Relaxed structures: Sn2S3Se

In Sn2S3Se, a fraction x of the Se atoms was replaced by Te. Every composition used one cell of 12 atoms with 2 of these sites, and the atoms and the lattice relaxed.

Sn2S3Se (R-3m), relaxed in PBE+D3(BJ) (VASP):
{"group": "R-3m", "cell": {"a": 7.458, "c": 17.863}, "sites": [["S", "18h", 0.0079, 0.504, 0.2509], ["Se", "6c", 0, 0, 0.2418], ["Sn", "3b", 0, 0, 0.5], ["Sn", "9e", 0, 0.5, 0]]}

Sn2S3Se (R-3m), relaxed in PBE (CP2K):
{"group": "R-3m", "cell": {"a": 7.654, "c": 18.291}, "sites": [["S", "18h", 0.014, 0.507, 0.2515], ["Se", "6c", 0, 0, 0.2443], ["Sn", "3b", 0, 0, 0.5], ["Sn", "9e", 0, 0.5, 0]]}

Sn4S6TeSe (R3m), relaxed in PBE+D3(BJ) (VASP):
{"group": "R3m", "cell": {"a": 7.58, "c": 17.861}, "sites": [["S", "9b", 0.0121, 0.506, 0.2527], ["S", "9b", 0.1737, 0.3475, 0.0831], ["Se", "3a", 0, 0, 0.7588], ["Sn", "3a", 0, 0, 0.5017], ["Sn", "9b", 0.1677, 0.3355, 0.3342], ["Te", "3a", 0, 0, 0.2296]]}

Sn4S6TeSe (R3m), relaxed in PBE (CP2K):
{"group": "R3m", "cell": {"a": 7.79, "c": 18.248}, "sites": [["S", "9b", 0.0186, 0.5093, 0.2532], ["S", "9b", 0.1768, 0.3535, 0.0827], ["Se", "3a", 0, 0, 0.7566], ["Sn", "3a", 0, 0, 0.5014], ["Sn", "9b", 0.168, 0.3361, 0.334], ["Te", "3a", 0, 0, 0.2324]]}

Sn2S3Te (R-3m), relaxed in PBEsol (our DFT code):
{"group": "R-3m", "cell": {"a": 7.724, "c": 17.771}, "sites": [["S", "18h", 0.021, 0.5105, 0.2521], ["Sn", "3b", 0, 0, 0.5], ["Sn", "9e", 0, 0.5, 0], ["Te", "6c", 0, 0, 0.2294]]}
